Computed properties of Ge8SiC7 (P3m1)

The starting structure is that of Ge (P6_3/mmc), with 7/16 of the Ge replaced by C and 1/16 of the Ge replaced by Si in one ordered arrangement.

VASP relaxed the cell in r2SCAN+rVV10, with PBE PAW potentials (C, Si, Ge_d), a 520 eV cutoff, Gaussian smearing of 0.1 eV.

Computing times, on virtual CPUs of a shared Intel Xeon server
Method | k-points | One run
r2SCAN+rVV10 (VASP) | 12×12×1 | 4.9 min on 8 CPUs
r2SCAN (VASP) | 12×12×1 | 37 min on 1 CPU
One run is the wall time to compute the 16-atom cell from scratch, at fixed geometry with those k-points, plus any analysis of its bands, orbitals and charges, which differs between methods.

A machine-learned potential finds that this structure, once disturbed, distorts and gains at least 17 meV per atom. The formation energy's elemental references include diamond-cubic C. The density of states is a broadened average over interpolated bands, and can be 20% or more from the value at the Fermi level itself. The k-mesh alone can make changes of about 3% in the density of states, so its trend here is hardly resolved.

data_Ge8SiC7
_symmetry_space_group_name_H-M 'P3m1'
_symmetry_Int_Tables_number 156
_cell_length_a 2.923
_cell_length_b 2.923
_cell_length_c 29.495
_cell_angle_alpha 90
_cell_angle_beta 90
_cell_angle_gamma 120
loop_
_atom_site_label
_atom_site_fract_x
_atom_site_fract_y
_atom_site_fract_z
C1 0 0 0.3263
C2 0 0 0.4148
C3 0.6667 0.3333 0.3439
C4 0.6667 0.3333 0.3973
C5 0.3333 0.6667 0.0772
C6 0 0 0.7024
C7 0.6667 0.3333 0.939
Si1 0 0 0.7644
Ge1 0 0 0.2574
Ge2 0 0 0.0501
Ge3 0.3333 0.6667 0.1443
Ge4 0 0 0.9661
Ge5 0 0 0.4839
Ge6 0.3333 0.6667 0.6736
Ge7 0.6667 0.3333 0.8721
Ge8 0.3333 0.6667 0.5874

Property | r2SCAN+rVV10
Formation energy (eV/atom) | 0.795
Volume per atom (Å³) | 13.64
Density of states within 0.4 eV of E_F (states/eV per atom) | 0.23

It has no band gap in r2SCAN+rVV10, and the states at the Fermi level are mainly Ge p and C p.

In r2SCAN+rVV10 it is unstable against its elements.